Crystal record: Al4ZrGeSe10 (Amm2)

This crystal was modelled from Al4ZrTiO10 (Amm2; itself made from Al2TiO5 by substitution) by replacing Ti by Ge, then replacing O by Se.

How was it computed?
r2SCAN: meta-GGA DFT (VASP), gave the structure
HSE06: hybrid DFT (VASP), at the r2SCAN geometry
PBEsol: plane-wave DFT (GPAW), relaxed for itself
SevenNet-0: machine-learned potential, relaxed for itself

Computing times, on virtual CPUs of a shared Intel Xeon server
Method | k-points | One run
r2SCAN (VASP) | 3×7×7 | not given
r2SCAN (GPAW) | 3×7×7 | 12 min on 8 CPUs
PBEsol (GPAW) | 3×7×7 | 4.1 min on 8 CPUs
LAK (VASP) | 3×7×7 | not given
HSE06 (VASP) | 2×4×4 | not given
SevenNet-0 | n/a | under 1 s on 1 CPU
One run is the wall time to compute the 16-atom cell from scratch, at fixed geometry with those k-points, plus any analysis of its bands, orbitals and charges, which differs between methods. Semilocal runs correct the energies, forces and stresses of HSE06 (VASP) for a coarse k-mesh, and a single run's time leaves them out.

The HSE06 k-mesh is coarse, which can put its gap about 0.05 eV off. The density of states is a broadened average over interpolated bands, and can be 20% or more from the value at the Fermi level itself.

Where are the atoms?
Orthorhombic, Amm2 (No. 38), with a = 12.259 Å, b = 5.120 Å, c = 12.513 Å
Se 4c (0.3062, 0, 0.8153), 4c (0.1799, 0, 0.1806), 4c (0.3656, 0, 0.5437), 4c (0.1345, 0, 0.4508), 2b (1/2, 0, 0.2702), 2a (0, 0, 0.7433)
Al 4c (0.1888, 0, 0.6455), 4c (0.3011, 0, 0.3520)
Ge 2a (0, 0, 0.3084)
Zr 2b (1/2, 0, 0.7023)

What does the calculation predict?
Method | Band gap (eV) | Formation energy (eV/atom) | Volume per atom (Å³) | Density of states within 0.4 eV of E_F (states/eV per atom)
r2SCAN | 0.15 | −0.753 | 24.54 | n/a
HSE06 | 0.45 | n/a | n/a | n/a
PBEsol | 0.00 | −0.643 | 24.20 | 0.20
SevenNet-0 | n/a | −0.692 | 25.11 | n/a

What is known of its stability?
At 0 K, SevenNet-0 finds a vibration that is very soft or unstable.